Relaxed structures: Ti4NbGa3

In Ti4NbGa3, one Ga atom in 12 (14-fold site) was replaced by Al or Ge. All runs used one cell of 32 atoms, in which the atoms and the lattice relaxed.

Al substituting for Ga (14-fold site) in Ti4NbGa3 (I4/mmm), 1 in 12, relaxed in r2SCAN:
{"group": "I4mm", "cell": {"a": 6.227, "c": 26.374}, "sites": [["Al", "2a", 0, 0, 0.8724], ["Ga", "2a", 0, 0, 0.1288], ["Ga", "2a", 0, 0, 0.3712], ["Ga", "2a", 0, 0, 0.5016], ["Ga", "2a", 0, 0, 0.6279], ["Ga", "2a", 0, 0, 0.9986], ["Ga", "4b", 0, 0.5, 0.1216], ["Ga", "4b", 0, 0.5, 0.2497], ["Ga", "4b", 0, 0.5, 0.3784], ["Nb", "2a", 0, 0, 0.2495], ["Nb", "2a", 0, 0, 0.7501], ["Nb", "4b", 0, 0.5, 0.0004], ["Ti", "8c", 0.2465, 0.2465, 0.438], ["Ti", "8c", 0.2479, 0.2479, 0.0625], ["Ti", "8c", 0.2491, 0.2491, 0.312], ["Ti", "8c", 0.2495, 0.2495, 0.6874]]}

Al substituting for Ga (14-fold site) in Ti4NbGa3 (I4/mmm), 1 in 12, relaxed in PBEsol:
{"group": "I4mm", "cell": {"a": 6.15, "c": 26.413}, "sites": [["Al", "2a", 0, 0, 0.8725], ["Ga", "2a", 0, 0, 0.1284], ["Ga", "2a", 0, 0, 0.3718], ["Ga", "2a", 0, 0, 0.5014], ["Ga", "2a", 0, 0, 0.6275], ["Ga", "2a", 0, 0, 0.9989], ["Ga", "4b", 0, 0.5, 0.122], ["Ga", "4b", 0, 0.5, 0.2497], ["Ga", "4b", 0, 0.5, 0.378], ["Nb", "2a", 0, 0, 0.2494], ["Nb", "2a", 0, 0, 0.7501], ["Nb", "4b", 0, 0.5, 0.0004], ["Ti", "8c", 0.2468, 0.2468, 0.4383], ["Ti", "8c", 0.2482, 0.2482, 0.0624], ["Ti", "8c", 0.2488, 0.2488, 0.3117], ["Ti", "8c", 0.2495, 0.2495, 0.6876]]}

Ge substituting for Ga (14-fold site) in Ti4NbGa3 (I4/mmm), 1 in 12, relaxed in r2SCAN:
{"group": "I4mm", "cell": {"a": 6.261, "c": 26.043}, "sites": [["Ga", "2a", 0, 0, 0.0021], ["Ga", "2a", 0, 0, 0.1284], ["Ga", "2a", 0, 0, 0.3726], ["Ga", "2a", 0, 0, 0.4984], ["Ga", "2a", 0, 0, 0.6292], ["Ga", "4b", 0, 0.5, 0.1214], ["Ga", "4b", 0, 0.5, 0.2501], ["Ga", "4b", 0, 0.5, 0.3787], ["Ge", "2a", 0, 0, 0.8693], ["Nb", "2a", 0, 0, 0.2503], ["Nb", "2a", 0, 0, 0.7508], ["Nb", "4b", 0, 0.5, 0.4994], ["Ti", "8c", 0.2462, 0.2462, 0.9372], ["Ti", "8c", 0.2476, 0.2476, 0.5624], ["Ti", "8c", 0.248, 0.248, 0.3126], ["Ti", "8c", 0.2499, 0.2499, 0.6878]]}

Ge substituting for Ga (14-fold site) in Ti4NbGa3 (I4/mmm), 1 in 12, relaxed in PBEsol:
{"group": "I4mm", "cell": {"a": 6.192, "c": 25.997}, "sites": [["Ga", "2a", 0, 0, 0.002], ["Ga", "2a", 0, 0, 0.1281], ["Ga", "2a", 0, 0, 0.373], ["Ga", "2a", 0, 0, 0.4984], ["Ga", "2a", 0, 0, 0.6288], ["Ga", "4b", 0, 0.5, 0.1217], ["Ga", "4b", 0, 0.5, 0.2501], ["Ga", "4b", 0, 0.5, 0.3784], ["Ge", "2a", 0, 0, 0.8696], ["Nb", "2a", 0, 0, 0.2502], ["Nb", "2a", 0, 0, 0.7508], ["Nb", "4b", 0, 0.5, 0.4995], ["Ti", "8c", 0.246, 0.246, 0.9374], ["Ti", "8c", 0.2476, 0.2476, 0.5622], ["Ti", "8c", 0.2479, 0.2479, 0.3125], ["Ti", "8c", 0.2499, 0.2499, 0.6879]]}
